Relaxed structures: InGa2

In InGa2, one Ga atom in 16 was replaced by Ge or Sn. All runs used one cell of 24 atoms, in which the atoms and the lattice relaxed.

InGa2 (Fd-3m), relaxed in r2SCAN:
{"group": "Fd-3m", "origin": 2, "cell": {"a": 7.967}, "sites": [["Ga", "16d", 0, 0, 0.5], ["In", "8a", 0.125, 0.125, 0.125]]}

InGa2 (Fd-3m), relaxed in PBEsol:
{"group": "Fd-3m", "origin": 2, "cell": {"a": 7.928}, "sites": [["Ga", "16d", 0, 0, 0.5], ["In", "8a", 0.125, 0.125, 0.125]]}

InGa2 (Fd-3m), relaxed in HSE06:
{"group": "Fd-3m", "origin": 2, "cell": {"a": 8.045}, "sites": [["Ga", "16d", 0, 0, 0.5], ["In", "8a", 0.125, 0.125, 0.125]]}

InGa2 (Fd-3m), relaxed in HSE12s:
{"group": "Fd-3m", "origin": 2, "cell": {"a": 8.041}, "sites": [["Ga", "16d", 0, 0, 0.5], ["In", "8a", 0.125, 0.125, 0.125]]}

Sn substituting for Ga in InGa2 (Fd-3m), 1 in 16, relaxed in r2SCAN:
{"group": "R-3m", "cell": {"a": 10.939, "c": 15.089}, "sites": [["Ga", "9d", 0, 0.5, 0.5], ["Ga", "18f", 0, 0.2532, 0], ["Ga", "18h", 0.0835, 0.1669, 0.6782], ["In", "6c", 0, 0, 0.1147], ["In", "18h", 0.0059, 0.5029, 0.8748], ["Sn", "3b", 0, 0, 0.5]]}

Sn substituting for Ga in InGa2 (Fd-3m), 1 in 16, relaxed in PBEsol:
{"group": "R-3m", "cell": {"a": 11.01, "c": 14.618}, "sites": [["Ga", "9d", 0, 0.5, 0.5], ["Ga", "18f", 0, 0.2514, 0], ["Ga", "18h", 0.0836, 0.1672, 0.6754], ["In", "6c", 0, 0, 0.1197], ["In", "18h", 0.004, 0.502, 0.8746], ["Sn", "3b", 0, 0, 0.5]]}

Sn substituting for Ga in InGa2 (Fd-3m), 1 in 16, relaxed in HSE06:
{"group": "R-3m", "cell": {"a": 11.151, "c": 14.881}, "sites": [["Ga", "9d", 0, 0.5, 0.5], ["Ga", "18f", 0, 0.2512, 0], ["Ga", "18h", 0.0836, 0.1673, 0.6749], ["In", "6c", 0, 0, 0.1201], ["In", "18h", 0.0036, 0.5018, 0.8746], ["Sn", "3b", 0, 0, 0.5]]}

Sn substituting for Ga in InGa2 (Fd-3m), 1 in 16, relaxed in HSE12s:
{"group": "R-3m", "cell": {"a": 11.143, "c": 14.894}, "sites": [["Ga", "9d", 0, 0.5, 0.5], ["Ga", "18f", 0, 0.2513, 0], ["Ga", "18h", 0.0836, 0.1672, 0.675], ["In", "6c", 0, 0, 0.1199], ["In", "18h", 0.0037, 0.5018, 0.8745], ["Sn", "3b", 0, 0, 0.5]]}
